Relaxed structures: Sr3CuSn3

One point defect at a time was put into Sr3CuSn3: Sn vacancy (next to 3 Cu); H interstitial. The perfect cell has 28 atoms. Its lattice was held, and the atoms relaxed.

Sr3CuSn3 (P-1), relaxed in r2SCAN:
{"group": "P-1", "cell": {"a": 4.866, "b": 6.361, "c": 15.094, "alpha": 87.17, "beta": 80.72, "gamma": 67.51}, "sites": [["Cu", "2i", 0.3481, 0.9044, 0.399], ["Sn", "2i", 0.1011, 0.2588, 0.5402], ["Sn", "2i", 0.3078, 0.1443, 0.2408], ["Sn", "2i", 0.464, 0.1504, 0.9223], ["Sr", "2i", 0.015, 0.7356, 0.2346], ["Sr", "2i", 0.1775, 0.7266, 0.9184], ["Sr", "2i", 0.3459, 0.6943, 0.6128]]}

Sr3CuSn3 (P-1), relaxed in PBEsol:
{"group": "P-1", "cell": {"a": 4.802, "b": 6.285, "c": 14.906, "alpha": 85.61, "beta": 80.73, "gamma": 67.54}, "sites": [["Cu", "2i", 0.2531, 0.0943, 0.3992], ["Sn", "2i", 0.3571, 0.7471, 0.5394], ["Sn", "2i", 0.3848, 0.1523, 0.0776], ["Sn", "2i", 0.452, 0.8549, 0.2421], ["Sr", "2i", 0.0366, 0.3123, 0.6133], ["Sr", "2i", 0.0958, 0.7264, 0.0819], ["Sr", "2i", 0.2495, 0.7354, 0.7653]]}

A neutral Sn vacancy (next to 3 Cu) in Sr3CuSn3 (P-1), 28-atom cell, relaxed in r2SCAN:
27
Lattice="5.8769 2.4328 -0.0086 -5.8769 7.2985 0.0086 0.2231 -2.4328 14.8946" pbc="T T T"
Sn 0.942 2.43 1.149
Sr 4.329 2.426 1.205
Sr -1.542 4.883 1.211
Sn 0.945 7.313 1.166
Sr 1.616 4.856 3.493
Sn -0.794 2.417 3.567
Sr -4.244 7.339 3.554
Sn -0.77 7.332 3.613
Sr 4.289 2.463 5.813
Sr -1.771 4.85 5.773
Cu 0.476 2.719 5.896
Cu 0.44 7.004 5.971
Sn 1.699 4.84 6.882
Sn -1.358 7.322 8.031
Sn -1.35 2.44 8.064
Sr 1.869 2.277 8.997
Cu -0.379 4.875 8.952
Sr -3.947 4.969 9.032
Cu -0.684 -0.021 9.162
Sn 1.023 -0.005 11.334
Sn 1.077 4.854 11.255
Sr 4.509 -0.026 11.352
Sr -1.37 2.452 11.394
Sn -0.658 -0.004 13.742
Sr 1.841 2.44 13.668
Sr -4.03 4.86 13.679
Sn -0.627 4.874 13.714

A neutral Sn vacancy (next to 3 Cu) in Sr3CuSn3 (P-1), 28-atom cell, relaxed in PBEsol:
27
Lattice="5.8083 2.4008 0 -5.8083 7.2023 0 0.242 -2.4008 14.7095" pbc="T T T"
Sn 0.935 2.389 1.144
Sr 4.269 2.388 1.198
Sr -1.532 4.824 1.197
Sn 0.942 7.224 1.155
Sn -0.801 2.386 3.525
Sr 1.599 4.79 3.457
Sr -4.189 7.243 3.571
Sn -0.768 7.233 3.563
Sr 4.23 2.427 5.746
Sr -1.754 4.787 5.689
Cu 0.484 2.65 5.827
Cu 0.472 6.95 5.882
Sn 1.658 4.781 6.809
Sn -1.294 7.22 7.929
Sn -1.319 2.41 7.962
Cu -0.364 4.809 8.831
Sr 1.875 2.226 8.871
Sr -3.857 4.921 8.91
Cu -0.652 -0.014 9.044
Sn 1.086 4.789 11.088
Sn 1.034 -0.003 11.186
Sr 4.466 -0.021 11.218
Sr -1.343 2.416 11.252
Sr 1.839 2.409 13.5
Sr -3.96 4.795 13.496
Sn -0.609 4.812 13.537
Sn -0.643 -0.007 13.576

A neutral H interstitial in Sr3CuSn3 (P-1), 28-atom cell, relaxed in r2SCAN:
29
Lattice="5.8769 2.4328 -0.0086 -5.8769 7.2985 0.0086 0.2231 -2.4328 14.8946" pbc="T T T"
Sr 4.212 2.423 0.984
Sn 0.861 2.428 1.24
Sr -1.56 4.874 1.206
Sn 0.964 7.296 1.166
Sr 1.595 4.85 3.508
Sr -4.29 7.314 3.484
Sn -0.803 7.313 3.548
Sn -0.866 2.423 3.596
Sr 4.134 2.415 5.753
Sr -1.738 4.885 5.767
Cu 0.608 2.43 5.944
Cu 0.635 7.305 5.93
Sn 1.593 -0.002 6.844
Sn 1.58 4.874 6.856
Sn -1.417 2.436 8.036
Sn -1.447 7.298 8.124
Cu -0.487 0.004 8.932
Cu -0.433 4.867 8.974
Sr 1.947 2.437 9.119
Sr -3.97 4.867 9.139
Sn 0.955 -0.006 11.221
Sn 1.079 4.872 11.312
Sr -1.357 2.458 11.403
Sr 4.415 -0.02 11.6
H 3.077 -0.03 13.749
Sn -0.606 0.106 13.729
Sr 1.963 2.264 13.685
Sn -0.506 4.76 13.737
Sr -3.928 5.038 13.698

A neutral H interstitial in Sr3CuSn3 (P-1), 28-atom cell, relaxed in PBEsol:
29
Lattice="5.8083 2.4008 0 -5.8083 7.2023 0 0.242 -2.4008 14.7095" pbc="T T T"
Sr 4.169 2.392 0.988
Sn 0.87 2.393 1.215
Sr -1.542 4.808 1.194
Sn 0.96 7.201 1.155
Sr -4.235 7.218 3.441
Sr 1.577 4.784 3.469
Sn -0.798 7.217 3.524
Sn -0.857 2.388 3.562
Sr 4.054 2.384 5.682
Sr -1.752 4.818 5.682
Cu 0.602 2.4 5.868
Cu 0.606 7.208 5.873
Sn 1.546 0 6.776
Sn 1.534 4.807 6.785
Sn -1.35 2.407 7.921
Sn -1.372 7.2 8.004
Cu -0.444 0.007 8.814
Cu -0.403 4.8 8.862
Sr 1.98 2.404 9.017
Sr -3.862 4.805 9.024
Sn 0.982 -0.007 11.076
Sn 1.087 4.811 11.151
Sr -1.322 2.421 11.256
Sr 4.389 -0.018 11.451
Sr 1.954 2.252 13.514
Sr -3.867 4.953 13.517
H 3.041 -0.022 13.585
Sn -0.587 0.096 13.557
Sn -0.502 4.705 13.565
